Relaxed structures: HfTi3Si4

Biaxial strain was applied to HfTi3Si4 in the (001) plane. Positive strain is tensile. Indices refer to the conventional cell of the ordered crystal (Pmmm). The atoms and the rest of the lattice relaxed, so that the only stress is the imposed one.

HfTi3Si4 (Pmmm), unstable to distortion according to a learned potential, relaxed in r2SCAN (VASP):
{"group": "Pmmm", "cell": {"a": 3.701, "b": 4.288, "c": 7.642}, "sites": [["Hf", "1e", 0, 0.5, 0], ["Si", "2q", 0, 0, 0.2549], ["Si", "2t", 0.5, 0.5, 0.2583], ["Ti", "1b", 0.5, 0, 0], ["Ti", "1d", 0.5, 0, 0.5], ["Ti", "1g", 0, 0.5, 0.5]]}

HfTi3Si4 (Pmmm), +1.5% biaxial strain in the (001) plane, relaxed in r2SCAN (VASP):
{"group": "Pmmm", "cell": {"a": 3.757, "b": 4.352, "c": 7.548}, "sites": [["Hf", "1e", 0, 0.5, 0], ["Si", "2q", 0, 0, 0.2548], ["Si", "2t", 0.5, 0.5, 0.2585], ["Ti", "1b", 0.5, 0, 0], ["Ti", "1d", 0.5, 0, 0.5], ["Ti", "1g", 0, 0.5, 0.5]]}

HfTi3Si4 (Pmmm), +1.5% biaxial strain in the (001) plane, relaxed in PBEsol (VASP):
{"group": "Pmmm", "cell": {"a": 3.736, "b": 4.298, "c": 7.519}, "sites": [["Hf", "1e", 0, 0.5, 0], ["Si", "2q", 0, 0, 0.2554], ["Si", "2t", 0.5, 0.5, 0.2591], ["Ti", "1b", 0.5, 0, 0], ["Ti", "1d", 0.5, 0, 0.5], ["Ti", "1g", 0, 0.5, 0.5]]}

HfTi3Si4 (Pmmm), +3% biaxial strain in the (001) plane, relaxed in r2SCAN (VASP):
{"group": "Pmmm", "cell": {"a": 3.813, "b": 4.416, "c": 7.443}, "sites": [["Hf", "1e", 0, 0.5, 0], ["Si", "2q", 0, 0, 0.2547], ["Si", "2t", 0.5, 0.5, 0.2588], ["Ti", "1b", 0.5, 0, 0], ["Ti", "1d", 0.5, 0, 0.5], ["Ti", "1g", 0, 0.5, 0.5]]}

HfTi3Si4 (Pmmm), +3% biaxial strain in the (001) plane, relaxed in PBEsol (VASP):
{"group": "Pmmm", "cell": {"a": 3.791, "b": 4.361, "c": 7.417}, "sites": [["Hf", "1e", 0, 0.5, 0], ["Si", "2q", 0, 0, 0.2554], ["Si", "2t", 0.5, 0.5, 0.2594], ["Ti", "1b", 0.5, 0, 0], ["Ti", "1d", 0.5, 0, 0.5], ["Ti", "1g", 0, 0.5, 0.5]]}

HfTi3Si4 (Pmmm), +4.5% biaxial strain in the (001) plane, relaxed in r2SCAN (VASP):
{"group": "Pmmm", "cell": {"a": 3.868, "b": 4.48, "c": 7.342}, "sites": [["Hf", "1e", 0, 0.5, 0], ["Si", "2q", 0, 0, 0.2546], ["Si", "2t", 0.5, 0.5, 0.2592], ["Ti", "1b", 0.5, 0, 0], ["Ti", "1d", 0.5, 0, 0.5], ["Ti", "1g", 0, 0.5, 0.5]]}

HfTi3Si4 (Pmmm), +4.5% biaxial strain in the (001) plane, relaxed in PBEsol (VASP):
{"group": "Pmmm", "cell": {"a": 3.847, "b": 4.425, "c": 7.313}, "sites": [["Hf", "1e", 0, 0.5, 0], ["Si", "2q", 0, 0, 0.2554], ["Si", "2t", 0.5, 0.5, 0.2597], ["Ti", "1b", 0.5, 0, 0], ["Ti", "1d", 0.5, 0, 0.5], ["Ti", "1g", 0, 0.5, 0.5]]}

HfTi3Si4 (Pmmm), +4.5% biaxial strain in the (001) plane, other dimensions held, relaxed in r2SCAN (VASP):
{"group": "Pmmm", "cell": {"a": 3.868, "b": 4.48, "c": 7.643}, "sites": [["Hf", "1e", 0, 0.5, 0], ["Si", "2q", 0, 0, 0.2543], ["Si", "2t", 0.5, 0.5, 0.2582], ["Ti", "1b", 0.5, 0, 0], ["Ti", "1d", 0.5, 0, 0.5], ["Ti", "1g", 0, 0.5, 0.5]]}

HfTi3Si4 (Pmmm), +4.5% biaxial strain in the (001) plane, other dimensions held, relaxed in PBEsol (VASP):
{"group": "Pmmm", "cell": {"a": 3.847, "b": 4.425, "c": 7.619}, "sites": [["Hf", "1e", 0, 0.5, 0], ["Si", "2q", 0, 0, 0.255], ["Si", "2t", 0.5, 0.5, 0.2588], ["Ti", "1b", 0.5, 0, 0], ["Ti", "1d", 0.5, 0, 0.5], ["Ti", "1g", 0, 0.5, 0.5]]}
